Relaxed structures: Ga3AlSb4

A uniaxial stress strained Ga3AlSb4 along [010]. Positive strain is tensile. Indices refer to the conventional cell of the ordered crystal (Amm2). On the cubic axes of the simpler crystal in which Al and Ga aren't told apart, [010] is of the type <110>. The atoms and the rest of the lattice relaxed, so that the only stress is the imposed one.

Ga3AlSb4 (Amm2), relaxed in PBE (CP2K):
{"group": "Amm2", "cell": {"a": 4.414, "b": 8.821, "c": 12.449}, "sites": [["Al", "2a", 0, 0, 0.5016], ["Ga", "2a", 0, 0, 0.9991], ["Ga", "4e", 0.5, 0.248, 0.2502], ["Sb", "2b", 0.5, 0, 0.377], ["Sb", "2b", 0.5, 0, 0.874], ["Sb", "4d", 0, 0.2489, 0.1252]]}

Ga3AlSb4 (Amm2), -2% uniaxial strain along [010], relaxed in LDA (VASP):
{"group": "Amm2", "cell": {"a": 4.306, "b": 8.425, "c": 12.241}, "sites": [["Al", "2a", 0, 0, 0.4992], ["Ga", "2a", 0, 0, 0.9997], ["Ga", "4e", 0.5, 0.25, 0.7495], ["Sb", "2b", 0.5, 0, 0.3749], ["Sb", "2b", 0.5, 0, 0.8761], ["Sb", "4d", 0, 0.2491, 0.1268]]}

Ga3AlSb4 (Amm2), -2% uniaxial strain along [010], relaxed in PBE (CP2K):
{"group": "Amm2", "cell": {"a": 4.418, "b": 8.643, "c": 12.556}, "sites": [["Al", "2a", 0, 0, 0.499], ["Ga", "2a", 0, 0, 0.9998], ["Ga", "4e", 0.5, 0.2495, 0.7496], ["Sb", "2b", 0.5, 0, 0.3759], ["Sb", "2b", 0.5, 0, 0.8765], ["Sb", "4d", 0, 0.2495, 0.6261]]}

Ga3AlSb4 (Amm2), -1% uniaxial strain along [010], relaxed in LDA (VASP):
{"group": "Amm2", "cell": {"a": 4.304, "b": 8.511, "c": 12.188}, "sites": [["Al", "2a", 0, 0, 0.4996], ["Ga", "2a", 0, 0, 0.0001], ["Ga", "4e", 0.5, 0.25, 0.7499], ["Sb", "2b", 0.5, 0, 0.3744], ["Sb", "2b", 0.5, 0, 0.8758], ["Sb", "4d", 0, 0.249, 0.1264]]}

Ga3AlSb4 (Amm2), -1% uniaxial strain along [010], relaxed in PBE (CP2K):
{"group": "Amm2", "cell": {"a": 4.417, "b": 8.732, "c": 12.505}, "sites": [["Al", "2a", 0, 0, 0.4998], ["Ga", "2a", 0, 0, 0.9999], ["Ga", "4e", 0.5, 0.2498, 0.2499], ["Sb", "2b", 0.5, 0, 0.376], ["Sb", "2b", 0.5, 0, 0.8757], ["Sb", "4d", 0, 0.2499, 0.6257]]}

Ga3AlSb4 (Amm2), +1% uniaxial strain along [010], relaxed in LDA (VASP):
{"group": "Amm2", "cell": {"a": 4.3, "b": 8.683, "c": 12.076}, "sites": [["Al", "2a", 0, 0, 0.5006], ["Ga", "2a", 0, 0, 0.0008], ["Ga", "4e", 0.5, 0.2499, 0.2507], ["Sb", "2b", 0.5, 0, 0.3738], ["Sb", "2b", 0.5, 0, 0.875], ["Sb", "4d", 0, 0.2487, 0.1255]]}

Ga3AlSb4 (Amm2), +1% uniaxial strain along [010], relaxed in PBE (CP2K):
{"group": "Amm2", "cell": {"a": 4.413, "b": 8.908, "c": 12.392}, "sites": [["Al", "2a", 0, 0, 0.5024], ["Ga", "2a", 0, 0, 0.999], ["Ga", "4e", 0.5, 0.2474, 0.2505], ["Sb", "2b", 0.5, 0, 0.3771], ["Sb", "2b", 0.5, 0, 0.8733], ["Sb", "4d", 0, 0.2485, 0.1249]]}

Ga3AlSb4 (Amm2), +2% uniaxial strain along [010], relaxed in LDA (VASP):
{"group": "Amm2", "cell": {"a": 4.3, "b": 8.769, "c": 12.019}, "sites": [["Al", "2a", 0, 0, 0.5011], ["Ga", "2a", 0, 0, 0.001], ["Ga", "4e", 0.5, 0.2498, 0.251], ["Sb", "2b", 0.5, 0, 0.3735], ["Sb", "2b", 0.5, 0, 0.8745], ["Sb", "4d", 0, 0.2486, 0.1251]]}

Ga3AlSb4 (Amm2), +2% uniaxial strain along [010], relaxed in PBE (CP2K):
{"group": "Amm2", "cell": {"a": 4.412, "b": 8.996, "c": 12.337}, "sites": [["Al", "2a", 0, 0, 0.5014], ["Ga", "2a", 0, 0, 0.0005], ["Ga", "4e", 0.5, 0.2491, 0.251], ["Sb", "2b", 0.5, 0, 0.3755], ["Sb", "2b", 0.5, 0, 0.8741], ["Sb", "4d", 0, 0.2496, 0.1245]]}

Ga3AlSb4 (Amm2), +2% uniaxial strain along [010], other dimensions held, relaxed in LDA (VASP):
{"group": "Amm2", "cell": {"a": 4.302, "b": 8.769, "c": 12.131}, "sites": [["Al", "2a", 0, 0, 0.501], ["Ga", "2a", 0, 0, 0.001], ["Ga", "4e", 0.5, 0.2498, 0.251], ["Sb", "2b", 0.5, 0, 0.3735], ["Sb", "2b", 0.5, 0, 0.8746], ["Sb", "4d", 0, 0.2487, 0.1252]]}

Ga3AlSb4 (Amm2), +2% uniaxial strain along [010], other dimensions held, relaxed in PBE (CP2K):
{"group": "Amm2", "cell": {"a": 4.415, "b": 8.996, "c": 12.453}, "sites": [["Al", "2a", 0, 0, 0.4989], ["Ga", "2a", 0, 0, 0.0035], ["Ga", "4e", 0.5, 0.2472, 0.7506], ["Sb", "2b", 0.5, 0, 0.3727], ["Sb", "2b", 0.5, 0, 0.8769], ["Sb", "4d", 0, 0.2481, 0.6247]]}
